Computed properties of Pt3Ti2CuAl6 (Cmmm)

This crystal was derived from Pt3Ni2CuAl6 (Cmmm; itself made from NiAl by substitution) by replacing Ni by Ti.

r2SCAN: meta-GGA DFT (VASP), gave the structure
PET-OMat-S: machine-learned potential, relaxed for itself
AM05: plane-wave DFT (VASP), at the r2SCAN geometry
LDA: all-electron DFT (FLEUR), at the r2SCAN geometry

Computing times, on virtual CPUs of a shared Intel Xeon server
Method | k-points | One run
r2SCAN (VASP) | 6×6×10 | not given
AM05 (VASP) | 6×6×10 | not given
LDA (FLEUR) | 6×6×10 | 6.8 min on 8 CPUs
LAK (VASP) | 6×6×10 | not given
PET-OMat-S | n/a | under 1 s on 1 CPU
One run is the wall time to compute the 12-atom cell from scratch, at fixed geometry with those k-points, plus any analysis of its bands, orbitals and charges, which differs between methods.

The density of states is a broadened average over interpolated bands, and can be 20% or more from the value at the Fermi level itself.

The crystal is orthorhombic (Cmmm). Its primitive cell in extended XYZ format, in Å:
12
Lattice="7.097 5.3091 0 -8.863 0.016 0 0 0 3.7196" pbc="T T T"
Al -4.431 0.008 1.86
Al 3.548 2.655 1.86
Al -2.635 3.548 1.86
Al -0.007 4.419 1.86
Al -1.759 0.906 1.86
Al 0.869 1.777 1.86
Ti -6.166 0.91 0
Ti 4.4 4.415 0
Cu -0.883 2.663 0
Pt 1.735 3.531 0
Pt -3.501 1.794 0
Pt 0 0 0

At 0 K, PET-OMat-S finds no imaginary vibration in a supercell of 24 atoms.

Property | Method and value
Formation energy (eV/atom) | r2SCAN gives −0.737, PET-OMat-S gives −0.681
Volume per atom (Å³) | r2SCAN gives 14.62, PET-OMat-S gives 14.91
Bulk modulus (GPa) | PET-OMat-S gives 144
Density of states within 0.4 eV of E_F (states/eV per atom) | r2SCAN gives 0.45, AM05 gives 0.50, LDA gives 0.50

It has no band gap in r2SCAN, and the states at the Fermi level are mainly Ti d and Pt d.